Crystal record: MoWCr10 (Pmma)

This crystal was derived from MoCr5 (Cmmm) by making a 2 + 2 superlattice of Mo and W (100) planes ({110} on the underlying cubic axes).

r2SCAN: meta-GGA DFT (VASP), gave the structure
PBEsol: plane-wave DFT (VASP), relaxed for itself
SevenNet-0: machine-learned potential, relaxed for itself
BEEF-vdW: plane-wave DFT (VASP), at the r2SCAN geometry

Computing times, on virtual CPUs of a shared Intel Xeon server
Method | k-points | One run
r2SCAN (VASP) | 12×4×3 | not given
r2SCAN (GPAW) | 12×4×3 | 32 min on 8 CPUs
PBEsol (VASP) | 12×4×3 | not given
BEEF-vdW (VASP) | 12×4×3 | not given
SevenNet-0 | n/a | under 1 s on 1 CPU
One run is the wall time to compute the 24-atom cell from scratch, at fixed geometry with those k-points, plus any analysis of its bands, orbitals and charges, which differs between methods.

The properties listed below are for a state with no moment on Cr. BEEF-vdW is a GGA with nonlocal correlation for dispersion forces, fitted with surface chemistry in mind. The density of states is a broadened average over interpolated bands, and can be 20% or more from the value at the Fermi level itself. The k-mesh alone can make changes of about 3% in the density of states, so its trend here is hardly resolved. A review of the runs doubts the formation energy from r2SCAN (VASP), as a missing or small moment may come from starting with too little spin, or none.

The crystal is orthorhombic, Pmma (No. 51), with a = 12.225 Å, b = 2.894 Å, c = 8.193 Å. Its sites are Cr 2f (3/4, 1/2, 0.126), 2f (1/4, 1/2, 0.376), 4i (0.5807, 0, 0.125), 4i (0.0802, 0, 0.375), 4j (0.0771, 1/2, 0.125), 4j (0.0776, 1/2, 0.625); W 2e (1/4, 0, 0.125); Mo 2e (1/4, 0, 0.625).

At 0 K, SevenNet-0 finds no imaginary vibration in a supercell of 48 atoms. In r2SCAN it is unstable against its elements.

Formation energy (eV/atom): r2SCAN gives 0.291, PBEsol gives 0.058, SevenNet-0 gives −0.040
Volume per atom (Å³): r2SCAN gives 12.08, PBEsol gives 11.94, SevenNet-0 gives 12.38
Bulk modulus (GPa): SevenNet-0 gives 219
Density of states within 0.4 eV of E_F (states/eV per atom): r2SCAN gives 0.68, PBEsol gives 0.78, BEEF-vdW gives 0.79

It has no band gap in r2SCAN, and the states at the Fermi level are mainly Cr d.